Relaxed structures: ScPt2Zn

Films of ScPt2Zn with (110) faces were cut to different thicknesses. Each has the bulk's composition, and bare surfaces. The in-plane lattice was held at the bulk's, and all atoms relaxed.

ScPt2Zn (P4/mmm), relaxed in PBEsol (GPAW):
{"group": "P4/mmm", "cell": {"a": 3.297, "c": 5.726}, "sites": [["Pt", "2h", 0.5, 0.5, 0.261], ["Sc", "1a", 0, 0, 0], ["Zn", "1b", 0, 0, 0.5]]}

ScPt2Zn (P4/mmm), relaxed in vdW-DF (SIESTA):
{"group": "P4/mmm", "cell": {"a": 3.397, "c": 5.876}, "sites": [["Pt", "2h", 0.5, 0.5, 0.2577], ["Sc", "1a", 0, 0, 0], ["Zn", "1b", 0, 0, 0.5]]}

The (110) surface of ScPt2Zn (P4/mmm), 4.7 Å film, relaxed in r2SCAN (VASP):
8
Lattice="5.7686 0 0 0 4.7014 0 0 0 15.3337" pbc="T T F"
Sc 0 2.351 6.455
Zn 2.884 2.351 6.471
Pt 1.49 0 6.649
Pt 4.279 0 6.649
Pt 1.49 2.351 8.685
Pt 4.279 2.351 8.685
Sc 0 0 8.878
Zn 2.884 0 8.863

The (110) surface of ScPt2Zn (P4/mmm), 4.7 Å film, relaxed in PBEsol (GPAW):
8
Lattice="5.7262 0 0 0 4.6628 0 0 0 15.3337" pbc="T T F"
Sc 0 2.331 6.445
Zn 2.863 2.331 6.451
Pt 1.476 0 6.674
Pt 4.25 0 6.674
Pt 1.476 2.331 8.659
Pt 4.25 2.331 8.659
Sc 0 0 8.889
Zn 2.863 0 8.882

The (110) surface of ScPt2Zn (P4/mmm), 4.7 Å film, relaxed in vdW-DF (SIESTA):
8
Lattice="5.8765 0 0 0 4.8043 0 0 0 15.3337" pbc="T T F"
Sc 0 2.402 6.493
Zn 2.938 2.402 6.493
Pt 1.479 0 6.562
Pt 4.397 0 6.562
Sc 0 0 8.84
Zn 2.938 0 8.841
Pt 1.479 2.402 8.772
Pt 4.397 2.402 8.772

The (110) surface of ScPt2Zn (P4/mmm), 7.0 Å film, relaxed in r2SCAN (VASP):
12
Lattice="5.7686 0 0 0 4.7014 0 0 0 17.6674" pbc="T T F"
Sc 0 2.351 6.43
Zn 2.884 2.351 6.505
Pt 1.512 0 6.626
Pt 4.257 0 6.626
Sc 0 0 8.834
Zn 2.884 0 8.834
Pt 1.472 2.351 8.834
Pt 4.297 2.351 8.834
Pt 1.512 0 11.041
Pt 4.257 0 11.041
Sc 0 2.351 11.237
Zn 2.884 2.351 11.162

The (110) surface of ScPt2Zn (P4/mmm), 7.0 Å film, relaxed in PBEsol (GPAW):
12
Lattice="5.7262 0 0 0 4.6628 0 0 0 17.6674" pbc="T T F"
Sc 0 2.331 6.444
Zn 2.863 2.331 6.515
Pt 1.496 0 6.643
Pt 4.23 0 6.643
Sc 0 0 8.834
Zn 2.863 0 8.834
Pt 1.458 2.331 8.834
Pt 4.268 2.331 8.834
Pt 1.496 0 11.025
Pt 4.23 0 11.025
Sc 0 2.331 11.224
Zn 2.863 2.331 11.153

The (110) surface of ScPt2Zn (P4/mmm), 7.0 Å film, relaxed in vdW-DF (SIESTA):
12
Lattice="5.8765 0 0 0 4.8043 0 0 0 17.6674" pbc="T T F"
Sc 0 2.402 6.45
Zn 2.938 2.402 6.378
Pt 1.511 0 6.562
Pt 4.365 0 6.562
Sc 0 0 8.834
Zn 2.938 0 8.834
Pt 1.491 2.402 8.834
Pt 4.386 2.402 8.834
Pt 1.511 0 11.105
Pt 4.365 0 11.105
Sc 0 2.402 11.218
Zn 2.938 2.402 11.289

The (110) surface of ScPt2Zn (P4/mmm), 9.3 Å film, relaxed in r2SCAN (VASP):
16
Lattice="5.7686 0 0 0 4.7014 0 0 0 20.0011" pbc="T T F"
Sc 0 2.351 6.391
Zn 2.884 2.351 6.411
Pt 1.527 0 6.673
Pt 4.242 0 6.673
Pt 1.489 2.351 8.746
Pt 4.28 2.351 8.746
Sc 0 0 8.849
Zn 2.884 0 8.942
Zn 2.884 2.351 11.059
Sc 0 2.351 11.152
Pt 1.489 0 11.255
Pt 4.28 0 11.255
Pt 1.527 2.351 13.328
Pt 4.242 2.351 13.328
Sc 0 0 13.611
Zn 2.884 0 13.59

The (110) surface of ScPt2Zn (P4/mmm), 9.3 Å film, relaxed in PBEsol (GPAW):
16
Lattice="5.7262 0 0 0 4.6628 0 0 0 20.0011" pbc="T T F"
Sc 0 2.331 6.403
Zn 2.863 2.331 6.42
Pt 1.512 0 6.705
Pt 4.215 0 6.705
Pt 1.474 2.331 8.74
Pt 4.252 2.331 8.74
Sc 0 0 8.868
Zn 2.863 0 8.964
Zn 2.863 2.331 11.038
Sc 0 2.331 11.133
Pt 1.474 0 11.261
Pt 4.252 0 11.261
Pt 1.512 2.331 13.296
Pt 4.215 2.331 13.296
Sc 0 0 13.598
Zn 2.863 0 13.581

The (110) surface of ScPt2Zn (P4/mmm), 9.3 Å film, relaxed in vdW-DF (SIESTA):
16
Lattice="5.8765 0 0 0 4.8043 0 0 0 20.0011" pbc="T T F"
Zn 2.938 2.402 6.305
Sc 0 2.402 6.384
Pt 1.52 0 6.563
Pt 4.356 0 6.563
Sc 0 0 8.808
Pt 1.5 2.402 8.757
Pt 4.377 2.402 8.757
Zn 2.938 0 8.863
Zn 2.938 2.402 11.138
Pt 1.5 0 11.244
Pt 4.377 0 11.244
Sc 0 2.402 11.193
Pt 1.52 2.402 13.438
Pt 4.356 2.402 13.438
Sc 0 0 13.617
Zn 2.938 0 13.696
